Crystal record: Mg2Zn3CdSe2Te4 (C2)

This crystal was modelled from MgZn2SeTe2 (Imm2; itself made from ZnTe by substitution) by replacing 25% of the Zn by Cd in an ordered pattern.

r2SCAN: meta-GGA DFT (our DFT code), gave the structure
HSE06: hybrid DFT (VASP), at the r2SCAN geometry
PBEsol: plane-wave DFT (our DFT code), relaxed for itself

Computing times, on virtual CPUs of a shared AMD EPYC server
Method | k-points | One run
r2SCAN (our DFT code) | 4×4×4 | 2.1 min on 1 CPU
PBEsol (our DFT code) | 4×4×4 | 79 s on 1 CPU
MVS (VASP) | 4×4×4 | not given
HSE06 (VASP) | 2×2×2 | not given
One run is the wall time to compute the 12-atom cell from scratch, at fixed geometry with those k-points, plus any analysis of its bands, orbitals and charges, which differs between methods.

Spin-orbit coupling is left out of the properties listed below, though the crystal holds Te.

{"space_group": "C2 (No. 5)", "abc_angstrom": [6.157, 18.36, 6.158], "angles": [90, 90.36, 90], "sites": [["Mg", "2a", 0, 0.846, 0], ["Mg", "2b", 0, 0.3444, 0.5], ["Cd", "2b", 0, 0.6653, 0.5], ["Zn", "2a", 0, 0.1625, 0], ["Zn", "2a", 0, 0.4927, 0], ["Zn", "2b", 0, 0.9937, 0.5], ["Se", "4c", 0.2498, 0.4217, 0.2535], ["Te", "4c", 0.2622, 0.7518, 0.236], ["Te", "4c", 0.241, 0.0742, 0.24]]}

Property | r2SCAN | HSE06 | PBEsol
Band gap (eV) | 1.67 | 2.07 | 1.10
Formation energy (eV/atom) | −0.812 | n/a | −0.619
Volume per atom (Å³) | 29.01 | n/a | 28.45
Mean static permittivity | 9.4 | n/a | n/a
Bulk modulus (GPa) | n/a | n/a | 47
Harmonic-mean electron mass (m_e) | 0.142 | n/a | 0.106

In r2SCAN the gap is direct in this ordered cell; the valence edge is mainly Te p.

At 0 K, r2SCAN finds no imaginary vibration at the zone centre. Its r2SCAN energy of mixing from MgZn2SeTe2 and MgCd2SeTe2 in the Imm2 structure is +6 meV/atom.